Relaxed structures: HfC

In strained HfC, one C atom in 16 was replaced by O, F or S. All runs used one cell of 32 atoms, in which the atoms and the lattice normal to the strained plane relaxed.

O substituting for C in HfC (I4/mmm), under +1% of biaxial strain in the (001) plane, 1 in 16, relaxed in PBEsol (VASP):
{"group": "I4/mmm", "cell": {"a": 9.302, "c": 9.164}, "sites": [["C", "2b", 0, 0, 0.5], ["C", "4c", 0, 0.5, 0], ["C", "8h", 0.2489, 0.2489, 0], ["C", "16n", 0, 0.2488, 0.2488], ["Hf", "4d", 0, 0.5, 0.25], ["Hf", "4e", 0, 0, 0.2541], ["Hf", "8f", 0.25, 0.25, 0.25], ["Hf", "8i", 0, 0.2559, 0], ["Hf", "8j", 0, 0.2497, 0.5], ["O", "2a", 0, 0, 0]]}

F substituting for C in HfC (I4/mmm), under +1% of biaxial strain in the (001) plane, 1 in 16, relaxed in PBEsol (VASP):
{"group": "I4/mmm", "cell": {"a": 9.302, "c": 9.199}, "sites": [["C", "2b", 0, 0, 0.5], ["C", "4c", 0, 0.5, 0], ["C", "8h", 0.2485, 0.2485, 0], ["C", "16n", 0, 0.2484, 0.2485], ["F", "2a", 0, 0, 0], ["Hf", "4d", 0, 0.5, 0.25], ["Hf", "4e", 0, 0, 0.2624], ["Hf", "8f", 0.25, 0.25, 0.25], ["Hf", "8i", 0, 0.2639, 0], ["Hf", "8j", 0, 0.2498, 0.5]]}

S substituting for C in HfC (I4/mmm), under +1% of biaxial strain in the (001) plane, 1 in 16, relaxed in PBEsol (VASP):
{"group": "I4/mmm", "cell": {"a": 9.302, "c": 9.274}, "sites": [["C", "2b", 0, 0, 0.5], ["C", "4c", 0, 0.5, 0], ["C", "8h", 0.2498, 0.2498, 0.5], ["C", "16n", 0, 0.2502, 0.2502], ["Hf", "4d", 0, 0.5, 0.25], ["Hf", "4e", 0, 0, 0.2634], ["Hf", "8f", 0.25, 0.25, 0.25], ["Hf", "8i", 0, 0.2634, 0], ["Hf", "8j", 0, 0.25, 0.5], ["S", "2a", 0, 0, 0]]}
